Relaxed structures: NaH

In NaH, a fraction x of the Na atoms was replaced by Rb. Every composition used one cell of 8 atoms with 4 of these sites, and the atoms and the lattice relaxed.

NaH (Fm-3m), relaxed in PBEsol+D3(BJ) (SIESTA):
{"group": "Fm-3m", "cell": {"a": 4.69}, "sites": [["H", "4b", 0, 0, 0.5], ["Na", "4a", 0, 0, 0]]}

RbNa3H4 (Pm-3m), unstable to distortion according to a learned potential, relaxed in PBE (Quantum ESPRESSO):
{"group": "Pm-3m", "cell": {"a": 5.266}, "sites": [["H", "1b", 0.5, 0.5, 0.5], ["H", "3d", 0, 0, 0.5], ["Na", "3c", 0, 0.5, 0.5], ["Rb", "1a", 0, 0, 0]]}

RbNaH2 (P4/mmm), relaxed in PBE (Quantum ESPRESSO):
{"group": "P4/mmm", "cell": {"a": 3.944, "c": 5.568}, "sites": [["H", "1b", 0, 0, 0.5], ["H", "1c", 0.5, 0.5, 0], ["Na", "1d", 0.5, 0.5, 0.5], ["Rb", "1a", 0, 0, 0]]}

RbNaH2 (P4/mmm), relaxed in PBEsol (VASP):
{"group": "P4/mmm", "cell": {"a": 3.892, "c": 5.508}, "sites": [["H", "1b", 0, 0, 0.5], ["H", "1c", 0.5, 0.5, 0], ["Na", "1d", 0.5, 0.5, 0.5], ["Rb", "1a", 0, 0, 0]]}

RbNaH2 (P4/mmm), relaxed in PBEsol+D3(BJ) (SIESTA):
{"group": "P4/mmm", "cell": {"a": 3.828, "c": 5.42}, "sites": [["H", "1b", 0, 0, 0.5], ["H", "1c", 0.5, 0.5, 0], ["Na", "1d", 0.5, 0.5, 0.5], ["Rb", "1a", 0, 0, 0]]}

Rb3NaH4 (Pm-3m), unstable to distortion according to a learned potential, relaxed in PBE (Quantum ESPRESSO):
{"group": "Pm-3m", "cell": {"a": 5.82}, "sites": [["H", "1a", 0, 0, 0], ["H", "3c", 0, 0.5, 0.5], ["Na", "1b", 0.5, 0.5, 0.5], ["Rb", "3d", 0, 0, 0.5]]}

RbH (Fm-3m), relaxed in PBE (Quantum ESPRESSO):
{"group": "Fm-3m", "cell": {"a": 6.03}, "sites": [["H", "4b", 0, 0, 0.5], ["Rb", "4a", 0, 0, 0]]}

RbH (Fm-3m), relaxed in PBEsol+D3(BJ) (SIESTA):
{"group": "Fm-3m", "cell": {"a": 5.814}, "sites": [["H", "4b", 0, 0, 0.5], ["Rb", "4a", 0, 0, 0]]}
